Crystal record: TiWRu3Al3 (Pmm2)

This crystal was derived from TiTaRu3Al3 (Pmm2; itself made from TiTaAl6 by substitution) by replacing Ta by W.

VASP relaxed the cell in r2SCAN, with PBE PAW potentials (Al, Ti_sv, Ru_pv, W_sv), a 450 eV cutoff, Gaussian smearing of 0.1 eV. That geometry also served for the hybrid HSE06 (VASP). A copy was also relaxed with PBEsol (VASP).

Computing times, on virtual CPUs of a shared Intel Xeon server
Method | k-points | One run
r2SCAN (VASP) | 9×12×4 | not given
r2SCAN (GPAW) | 9×12×4 | 4.9 min on 8 CPUs
PBEsol (VASP) | 9×12×4 | not given
SCAN (VASP) | 9×12×4 | not given
OFR2 (VASP) | 9×12×4 | not given
HSE06 (VASP) | 8×10×4 | not given
RPA@r2SCAN (VASP) | n/a | not given
One run is the wall time to compute the 8-atom cell from scratch, at fixed geometry with those k-points, plus any analysis of its bands, orbitals and charges, which differs between methods. HSE06 (VASP) takes its exact exchange from every second k-point along each axis. The RPA's time for a cell covers about twenty starts of its program, on the primitive cell and several k-meshes, which count as one run.

A machine-learned potential finds that this structure, once disturbed, distorts and gains at least 30 meV per atom. HSE06 tends to make a metal's bands too wide and its moments too large, so a GGA is often nearer to measurement. The density of states is a broadened average over interpolated bands, and can be 20% or more from the value at the Fermi level itself.

The crystal is orthorhombic (Pmm2). Its primitive cell in JSON:
{"lattice_angstrom": [[4.2939, 0.0, 0.0], [0.0, 2.9069, 0.0], [0.0, 0.0, 9.2718]], "species": ["Al", "Al", "Al", "Ti", "Ru", "Ru", "Ru", "W"], "fractional": [[0.0, 0.5, 0.2234], [0.5, 0.0, 0.7897], [0.5, 0.0, 0.2754], [0.5, 0.5, 0.5313], [0.5, 0.5, 0.049], [0.0, 0.0, 0.4509], [0.0, 0.5, 0.7153], [0.0, 0.0, 0.965]]}

Property | r2SCAN | HSE06 | PBEsol
Formation energy (eV/atom) | −0.329 | n/a | −0.284
Volume per atom (Å³) | 14.47 | n/a | 14.28
Density of states at E_F (states/eV per atom) | 0.68 | 0.43 | 0.76

It has no band gap in r2SCAN. It has none in HSE06 either.

At 0 K, the machine-learned potential PET-MAD-S 1.6 finds it unstable, with imaginary vibration at the zone centre (down to 78i cm⁻¹). The RPA's numerical error is about 5 meV per atom in a crystal with a clear gap and 15 in one without, or at times three times that, so it doesn't resolve smaller differences. In RPA@r2SCAN (VASP), at the r2SCAN geometry, this crystal's formation energy from the elements is −0.277 eV/atom.